Relaxed structures: VTi3Si4

In VTi3Si4, one Ti atom in 12 (site 3 of 3) was replaced by Zr, Hf or Ta. All runs used one cell of 32 atoms, in which the atoms and the lattice relaxed.

Zr substituting for Ti (site 3 of 3) in VTi3Si4 (Pmmm), 1 in 12, relaxed in PBEsol:
{"group": "Fmm2", "cell": {"a": 14.153, "b": 15.034, "c": 8.4}, "sites": [["Si", "8c", 0, 0.128, 0.7612], ["Si", "8c", 0, 0.1281, 0.2877], ["Si", "16e", 0.1249, 0.1287, 0.5242], ["Si", "16e", 0.1293, 0.1295, 0.0248], ["Si", "16e", 0.2499, 0.1276, 0.2747], ["Ti", "4a", 0, 0, 0.5245], ["Ti", "8d", 0.1269, 0, 0.2804], ["Ti", "8d", 0.127, 0, 0.7685], ["Ti", "8d", 0.2489, 0, 0.0245], ["Ti", "16e", 0.1254, 0.2499, 0.7745], ["V", "8b", 0.25, 0.25, 0.0245], ["V", "8c", 0, 0.2444, 0.0245], ["Zr", "4a", 0, 0, 0.0244]]}

Hf substituting for Ti (site 3 of 3) in VTi3Si4 (Pmmm), 1 in 12, relaxed in PBEsol:
{"group": "Fmmm", "cell": {"a": 8.4, "b": 14.133, "c": 15.025}, "sites": [["Hf", "4b", 0, 0, 0.5], ["Si", "16j", 0.25, 0.25, 0.1276], ["Si", "16m", 0, 0.1249, 0.1285], ["Si", "16m", 0, 0.1285, 0.3707], ["Si", "16n", 0.2395, 0, 0.1276], ["Ti", "4a", 0, 0, 0], ["Ti", "8h", 0, 0.2491, 0.5], ["Ti", "16k", 0.25, 0.1252, 0.25], ["Ti", "16o", 0.2448, 0.1267, 0], ["V", "8c", 0, 0.25, 0.25], ["V", "8i", 0, 0, 0.2543]]}

Ta substituting for Ti (site 3 of 3) in VTi3Si4 (Pmmm), 1 in 12, relaxed in PBEsol:
{"group": "Fmmm", "cell": {"a": 8.408, "b": 14.009, "c": 15.028}, "sites": [["Si", "16j", 0.25, 0.25, 0.127], ["Si", "16m", 0, 0.1251, 0.1279], ["Si", "16m", 0, 0.1261, 0.3713], ["Si", "16n", 0.2459, 0, 0.1273], ["Ta", "4b", 0, 0, 0.5], ["Ti", "4a", 0, 0, 0], ["Ti", "8h", 0, 0.2492, 0.5], ["Ti", "16k", 0.25, 0.1251, 0.25], ["Ti", "16o", 0.2482, 0.1252, 0], ["V", "8c", 0, 0.25, 0.25], ["V", "8i", 0, 0, 0.251]]}
